Relaxed structures: Ba2MnSe4

A uniaxial stress strained Ba2MnSe4 along [100]. Positive strain is tensile. Indices refer to the conventional cell of the ordered crystal (I4/mmm). The atoms and the rest of the lattice relaxed, so that the only stress is the imposed one.

Ba2MnSe4 (Fmmm), -1% uniaxial strain along [100], spin-polarized, not the ground state, relaxed in r2SCAN (VASP):
{"group": "C2/m", "cell": {"a": 6.986, "b": 16.265, "c": 4.912, "beta": 134.65}, "sites": [["Ba", "4g", 0, 0.3585, 0], ["Mn", "2a", 0, 0, 0], ["Se", "2c", 0, 0, 0.5], ["Se", "2d", 0, 0.5, 0.5], ["Se", "4g", 0, 0.1587, 0]]}

Ba2MnSe4 (Fmmm), -1% uniaxial strain along [100], spin-polarized, not the ground state, relaxed in PBEsol (VASP):
{"group": "C2/m", "cell": {"a": 6.813, "b": 16.067, "c": 4.786, "beta": 134.61}, "sites": [["Ba", "4g", 0, 0.3573, 0], ["Mn", "2a", 0, 0, 0], ["Se", "2c", 0, 0, 0.5], ["Se", "2d", 0, 0.5, 0.5], ["Se", "4g", 0, 0.1588, 0]]}

Ba2MnSe4 (Fmmm), -2% uniaxial strain along [100], spin-polarized, not the ground state, relaxed in r2SCAN (VASP):
{"group": "C2/m", "cell": {"a": 6.959, "b": 16.314, "c": 4.862, "beta": 134.3}, "sites": [["Ba", "4g", 0, 0.3582, 0], ["Mn", "2a", 0, 0, 0], ["Se", "2c", 0, 0, 0.5], ["Se", "2d", 0, 0.5, 0.5], ["Se", "4g", 0, 0.1588, 0]]}

Ba2MnSe4 (Fmmm), -2% uniaxial strain along [100], spin-polarized, not the ground state, relaxed in PBEsol (VASP):
{"group": "C2/m", "cell": {"a": 6.792, "b": 16.102, "c": 4.738, "beta": 134.22}, "sites": [["Ba", "4g", 0, 0.3571, 0], ["Mn", "2a", 0, 0, 0], ["Se", "2c", 0, 0, 0.5], ["Se", "2d", 0, 0.5, 0.5], ["Se", "4g", 0, 0.1588, 0]]}

Ba2MnSe4 (Fmmm), -3% uniaxial strain along [100], spin-polarized, not the ground state, relaxed in r2SCAN (VASP):
{"group": "C2/m", "cell": {"a": 6.934, "b": 16.361, "c": 4.813, "beta": 133.94}, "sites": [["Ba", "4g", 0, 0.3579, 0], ["Mn", "2a", 0, 0, 0], ["Se", "2c", 0, 0, 0.5], ["Se", "2d", 0, 0.5, 0.5], ["Se", "4g", 0, 0.1589, 0]]}

Ba2MnSe4 (Fmmm), -3% uniaxial strain along [100], spin-polarized, not the ground state, relaxed in PBEsol (VASP):
{"group": "C2/m", "cell": {"a": 6.772, "b": 16.134, "c": 4.689, "beta": 133.81}, "sites": [["Ba", "4g", 0, 0.3568, 0], ["Mn", "2a", 0, 0, 0], ["Se", "2c", 0, 0, 0.5], ["Se", "2d", 0, 0.5, 0.5], ["Se", "4g", 0, 0.1589, 0]]}

Ba2MnSe4 (Fmmm), -3% uniaxial strain along [100], other dimensions held, spin-polarized, not the ground state, relaxed in r2SCAN (VASP):
{"group": "C2/m", "cell": {"a": 6.91, "b": 16.21, "c": 4.813, "beta": 134.11}, "sites": [["Ba", "4g", 0, 0.3576, 0], ["Mn", "2a", 0, 0, 0], ["Se", "2c", 0, 0, 0.5], ["Se", "2d", 0, 0.5, 0.5], ["Se", "4g", 0, 0.1593, 0]]}

Ba2MnSe4 (Fmmm), -3% uniaxial strain along [100], other dimensions held, spin-polarized, not the ground state, relaxed in PBEsol (VASP):
{"group": "C2/m", "cell": {"a": 6.734, "b": 16.028, "c": 4.689, "beta": 134.12}, "sites": [["Ba", "4g", 0, 0.3566, 0], ["Mn", "2a", 0, 0, 0], ["Se", "2c", 0, 0, 0.5], ["Se", "2d", 0, 0.5, 0.5], ["Se", "4g", 0, 0.1594, 0]]}
